Relaxed structures: IrCo5Al2

In IrCo5Al2, one Ir atom in 4 was replaced by Pd or Pt. All runs used one cell of 32 atoms, in which the atoms and the lattice relaxed.

Pd substituting for Ir in IrCo5Al2 (Amm2), 1 in 4, spin-polarized, relaxed in r2SCAN (doubtful: the cells may differ in a second way, such as a distortion that only some of them made, so their differences needn't come from the stated change):
{"group": "Cmm2", "cell": {"a": 8.412, "b": 10.042, "c": 9.066}, "sites": [["Al", "2a", 0, 0, 0.3218], ["Al", "2b", 0, 0.5, 0.3304], ["Al", "4c", 0.25, 0.25, 0.1764], ["Al", "4d", 0.2455, 0.5, 0.673], ["Al", "4e", 0, 0.2507, 0.8288], ["Co", "4c", 0.25, 0.25, 0.6706], ["Co", "4d", 0.2487, 0.5, 0.1539], ["Co", "4e", 0, 0.1232, 0.0753], ["Co", "4e", 0, 0.1266, 0.5761], ["Co", "4e", 0, 0.3755, 0.5754], ["Co", "4e", 0, 0.3788, 0.0805], ["Co", "8f", 0.2478, 0.1316, 0.928], ["Co", "8f", 0.249, 0.1187, 0.427], ["Ir", "2a", 0, 0, 0.8236], ["Ir", "4e", 0, 0.2494, 0.3267], ["Pd", "2b", 0, 0.5, 0.8309]]}

Pd substituting for Ir in IrCo5Al2 (Amm2), 1 in 4, spin-polarized, relaxed in PBEsol:
{"group": "Cmm2", "cell": {"a": 8.192, "b": 10.108, "c": 8.953}, "sites": [["Al", "2a", 0, 0, 0.3291], ["Al", "2b", 0, 0.5, 0.3279], ["Al", "4c", 0.25, 0.25, 0.1685], ["Al", "4d", 0.248, 0.5, 0.6681], ["Al", "4e", 0, 0.251, 0.8281], ["Co", "4c", 0.25, 0.25, 0.6643], ["Co", "4d", 0.2497, 0, 0.163], ["Co", "4e", 0, 0.124, 0.0803], ["Co", "4e", 0, 0.1255, 0.5806], ["Co", "4e", 0, 0.3749, 0.5775], ["Co", "4e", 0, 0.3757, 0.08], ["Co", "8f", 0.2476, 0.1304, 0.9249], ["Co", "8f", 0.2495, 0.1207, 0.4237], ["Ir", "2a", 0, 0, 0.8317], ["Ir", "4e", 0, 0.2502, 0.3318], ["Pd", "2b", 0, 0.5, 0.8324]]}

Pt substituting for Ir in IrCo5Al2 (Amm2), 1 in 4, spin-polarized, relaxed in r2SCAN (doubtful: the cells may differ in a second way, such as a distortion that only some of them made, so their differences needn't come from the stated change):
{"group": "Cmm2", "cell": {"a": 8.404, "b": 10.136, "c": 9.05}, "sites": [["Al", "2a", 0, 0, 0.3239], ["Al", "2b", 0, 0.5, 0.3253], ["Al", "4c", 0.25, 0.25, 0.1747], ["Al", "4d", 0.2494, 0.5, 0.6716], ["Al", "4e", 0, 0.2489, 0.8367], ["Co", "4c", 0.25, 0.25, 0.672], ["Co", "4d", 0.25, 0, 0.1526], ["Co", "4e", 0, 0.1216, 0.0776], ["Co", "4e", 0, 0.1295, 0.5781], ["Co", "4e", 0, 0.3649, 0.5762], ["Co", "4e", 0, 0.3787, 0.0785], ["Co", "8f", 0.249, 0.1309, 0.9289], ["Co", "8f", 0.25, 0.1177, 0.4254], ["Ir", "2a", 0, 0, 0.8234], ["Ir", "4e", 0, 0.2497, 0.3252], ["Pt", "2b", 0, 0.5, 0.8238]]}

Pt substituting for Ir in IrCo5Al2 (Amm2), 1 in 4, spin-polarized, relaxed in PBEsol:
{"group": "Cmm2", "cell": {"a": 8.197, "b": 10.125, "c": 8.95}, "sites": [["Al", "2a", 0, 0, 0.3298], ["Al", "2b", 0, 0.5, 0.329], ["Al", "4c", 0.25, 0.25, 0.1679], ["Al", "4d", 0.2488, 0.5, 0.6672], ["Al", "4e", 0, 0.2501, 0.8285], ["Co", "4c", 0.25, 0.25, 0.6631], ["Co", "4d", 0.2495, 0, 0.1637], ["Co", "4e", 0, 0.1238, 0.0806], ["Co", "4e", 0, 0.1258, 0.5808], ["Co", "4e", 0, 0.3742, 0.5781], ["Co", "4e", 0, 0.3758, 0.0813], ["Co", "8f", 0.2478, 0.1304, 0.9245], ["Co", "8f", 0.2495, 0.1209, 0.4231], ["Ir", "2a", 0, 0, 0.8317], ["Ir", "4e", 0, 0.2501, 0.3319], ["Pt", "2b", 0, 0.5, 0.8329]]}
